Relaxed structures: ZnSnO3

In ZnSnO3, one Sn atom in 8 was replaced by Be or Y. All runs used one cell of 40 atoms, in which the atoms and the lattice relaxed.

Be substituting for Sn in ZnSnO3 (R-3), 1 in 8, spin-polarized, relaxed in r2SCAN:
{"group": "R3", "cell": {"a": 10.395, "c": 14.301}, "sites": [["Be", "3a", 0, 0, 0.5832], ["O", "9b", 0.0008, 0.3454, 0.7475], ["O", "9b", 0.0056, 0.6559, 0.2568], ["O", "9b", 0.0064, 0.822, 0.0817], ["O", "9b", 0.0163, 0.1609, 0.5818], ["O", "9b", 0.1585, 0.0077, 0.2504], ["O", "9b", 0.1587, 0.1505, 0.7641], ["O", "9b", 0.1649, 0.4763, 0.5884], ["O", "9b", 0.1729, 0.6855, 0.0806], ["Sn", "3a", 0, 0, 0.3433], ["Sn", "9b", 0.007, 0.5041, 0.6516], ["Sn", "9b", 0.0246, 0.5129, 0.3523], ["Zn", "3a", 0, 0, 0.1287], ["Zn", "3a", 0, 0, 0.8509], ["Zn", "9b", 0.0116, 0.5066, 0.1454], ["Zn", "9b", 0.1636, 0.3339, 0.1975]]}

Be substituting for Sn in ZnSnO3 (R-3), 1 in 8, spin-polarized, relaxed in PBEsol:
{"group": "R3", "cell": {"a": 10.413, "c": 14.259}, "sites": [["Be", "3a", 0, 0, 0.5832], ["O", "9b", 0.0004, 0.3455, 0.7483], ["O", "9b", 0.0064, 0.6564, 0.2564], ["O", "9b", 0.0074, 0.8227, 0.0825], ["O", "9b", 0.0164, 0.1611, 0.5811], ["O", "9b", 0.1581, 0.0074, 0.2495], ["O", "9b", 0.1594, 0.1492, 0.7637], ["O", "9b", 0.166, 0.4761, 0.5882], ["O", "9b", 0.1732, 0.6865, 0.0814], ["Sn", "3a", 0, 0, 0.3437], ["Sn", "9b", 0.0074, 0.5039, 0.651], ["Sn", "9b", 0.0254, 0.5139, 0.3535], ["Zn", "3a", 0, 0, 0.1283], ["Zn", "3a", 0, 0, 0.85], ["Zn", "9b", 0.0115, 0.5072, 0.1453], ["Zn", "9b", 0.1634, 0.334, 0.1974]]}

Be substituting for Sn in ZnSnO3 (R-3), 1 in 8, spin-polarized, relaxed in r2SCAN+D3(BJ)-ATM:
{"group": "R3", "cell": {"a": 10.376, "c": 14.258}, "sites": [["Be", "3a", 0, 0, 0.5834], ["O", "9b", 0.0007, 0.3456, 0.7477], ["O", "9b", 0.0058, 0.6559, 0.2567], ["O", "9b", 0.0063, 0.8218, 0.0819], ["O", "9b", 0.0162, 0.1609, 0.5818], ["O", "9b", 0.1585, 0.0077, 0.2501], ["O", "9b", 0.1587, 0.1498, 0.7638], ["O", "9b", 0.1651, 0.4764, 0.5883], ["O", "9b", 0.1728, 0.6855, 0.0807], ["Sn", "3a", 0, 0, 0.3433], ["Sn", "9b", 0.007, 0.5042, 0.6514], ["Sn", "9b", 0.0248, 0.513, 0.3525], ["Zn", "3a", 0, 0, 0.129], ["Zn", "3a", 0, 0, 0.8509], ["Zn", "9b", 0.0117, 0.5067, 0.1456], ["Zn", "9b", 0.1635, 0.3339, 0.1972]]}

Be substituting for Sn in ZnSnO3 (R-3), 1 in 8, spin-polarized, relaxed in HSE06:
{"group": "R3", "cell": {"a": 10.42, "c": 14.39}, "sites": [["Be", "3a", 0, 0, 0.5852], ["O", "9b", 0.0019, 0.3471, 0.7467], ["O", "9b", 0.0021, 0.6527, 0.2547], ["O", "9b", 0.0047, 0.849, 0.7668], ["O", "9b", 0.005, 0.8205, 0.0794], ["O", "9b", 0.014, 0.1587, 0.585], ["O", "9b", 0.1577, 0.0069, 0.2511], ["O", "9b", 0.1596, 0.4743, 0.589], ["O", "9b", 0.1729, 0.6843, 0.0794], ["Sn", "3a", 0, 0, 0.343], ["Sn", "9b", 0.004, 0.5036, 0.6524], ["Sn", "9b", 0.0196, 0.5078, 0.3479], ["Zn", "3a", 0, 0, 0.1284], ["Zn", "3a", 0, 0, 0.8654], ["Zn", "9b", 0.0107, 0.5025, 0.1417], ["Zn", "9b", 0.1649, 0.3353, 0.1986]]}

Y substituting for Sn in ZnSnO3 (R-3), 1 in 8, spin-polarized, relaxed in r2SCAN:
{"group": "R3", "cell": {"a": 10.65, "c": 14.049}, "sites": [["O", "9b", 0.0003, 0.8455, 0.7497], ["O", "9b", 0.006, 0.3511, 0.7473], ["O", "9b", 0.0134, 0.6791, 0.5888], ["O", "9b", 0.0151, 0.8297, 0.0842], ["O", "9b", 0.0238, 0.203, 0.5792], ["O", "9b", 0.154, 0.0075, 0.2522], ["O", "9b", 0.1699, 0.4917, 0.5877], ["O", "9b", 0.1729, 0.6851, 0.0834], ["Sn", "3a", 0, 0, 0.3494], ["Sn", "9b", 0.0013, 0.5, 0.6508], ["Sn", "9b", 0.1656, 0.8312, 0.6852], ["Y", "3a", 0, 0, 0.6305], ["Zn", "3a", 0, 0, 0.1332], ["Zn", "3a", 0, 0, 0.8538], ["Zn", "9b", 0.0009, 0.4994, 0.1371], ["Zn", "9b", 0.0063, 0.5016, 0.8654]]}

Y substituting for Sn in ZnSnO3 (R-3), 1 in 8, spin-polarized, relaxed in PBEsol:
{"group": "R3", "cell": {"a": 10.659, "c": 14.016}, "sites": [["O", "9b", 0.0053, 0.351, 0.748], ["O", "9b", 0.0136, 0.6797, 0.5879], ["O", "9b", 0.0157, 0.8303, 0.0847], ["O", "9b", 0.0238, 0.2019, 0.5789], ["O", "9b", 0.1533, 0.0067, 0.2514], ["O", "9b", 0.1541, 0.1535, 0.7499], ["O", "9b", 0.1701, 0.4909, 0.5869], ["O", "9b", 0.172, 0.6851, 0.0839], ["Sn", "3a", 0, 0, 0.3501], ["Sn", "9b", 0.0013, 0.4999, 0.6501], ["Sn", "9b", 0.1653, 0.8314, 0.6859], ["Y", "3a", 0, 0, 0.6312], ["Zn", "3a", 0, 0, 0.1333], ["Zn", "3a", 0, 0, 0.8542], ["Zn", "9b", 0.0005, 0.4995, 0.1373], ["Zn", "9b", 0.0054, 0.5011, 0.8656]]}

Y substituting for Sn in ZnSnO3 (R-3), 1 in 8, spin-polarized, relaxed in r2SCAN+D3(BJ)-ATM:
{"group": "R3", "cell": {"a": 10.632, "c": 14.001}, "sites": [["O", "9b", 0.0003, 0.8457, 0.7498], ["O", "9b", 0.006, 0.3512, 0.7475], ["O", "9b", 0.0135, 0.6792, 0.5886], ["O", "9b", 0.0152, 0.8297, 0.0844], ["O", "9b", 0.0236, 0.2031, 0.5793], ["O", "9b", 0.1539, 0.0075, 0.252], ["O", "9b", 0.1701, 0.4918, 0.5875], ["O", "9b", 0.1727, 0.685, 0.0837], ["Sn", "3a", 0, 0, 0.3496], ["Sn", "9b", 0.0013, 0.5, 0.6506], ["Sn", "9b", 0.1656, 0.8312, 0.6854], ["Y", "3a", 0, 0, 0.6299], ["Zn", "3a", 0, 0, 0.1333], ["Zn", "3a", 0, 0, 0.8535], ["Zn", "9b", 0.0006, 0.4992, 0.1371], ["Zn", "9b", 0.0063, 0.5017, 0.8653]]}

Y substituting for Sn in ZnSnO3 (R-3), 1 in 8, spin-polarized, relaxed in HSE06:
{"group": "R3", "cell": {"a": 10.646, "c": 14.114}, "sites": [["O", "9b", 0.002, 0.846, 0.7496], ["O", "9b", 0.007, 0.3519, 0.7465], ["O", "9b", 0.0133, 0.6788, 0.59], ["O", "9b", 0.0142, 0.8287, 0.0834], ["O", "9b", 0.0238, 0.2021, 0.58], ["O", "9b", 0.1546, 0.0085, 0.2528], ["O", "9b", 0.1688, 0.4918, 0.5884], ["O", "9b", 0.1738, 0.6854, 0.0824], ["Sn", "3a", 0, 0, 0.3487], ["Sn", "9b", 0.0009, 0.5003, 0.6516], ["Sn", "9b", 0.1664, 0.8313, 0.684], ["Y", "3a", 0, 0, 0.632], ["Zn", "3a", 0, 0, 0.1324], ["Zn", "3a", 0, 0, 0.8545], ["Zn", "9b", 0.0024, 0.4996, 0.1361], ["Zn", "9b", 0.0069, 0.5015, 0.8659]]}
